Relaxed structures: MgSiN2

Hydrostatic pressure was applied to MgSiN2. The atoms and the lattice relaxed at each pressure.

MgSiN2 (I-42d), at 2.5 GPa, relaxed in PBE (VASP):
{"group": "I-42d", "cell": {"a": 4.608, "c": 8.019}, "sites": [["Mg", "4a", 0, 0, 0], ["N", "8d", 0.1884, 0.75, 0.625], ["Si", "4b", 0, 0, 0.5]]}

MgSiN2 (I-42d), at 5 GPa, relaxed in PBE (VASP):
{"group": "I-42d", "cell": {"a": 4.594, "c": 7.959}, "sites": [["Mg", "4a", 0, 0, 0], ["N", "8d", 0.1893, 0.75, 0.625], ["Si", "4b", 0, 0, 0.5]]}

MgSiN2 (I-42d), at 7.5 GPa, relaxed in PBE (VASP):
{"group": "I-42d", "cell": {"a": 4.582, "c": 7.9}, "sites": [["Mg", "4a", 0, 0, 0], ["N", "8d", 0.1901, 0.75, 0.625], ["Si", "4b", 0, 0, 0.5]]}
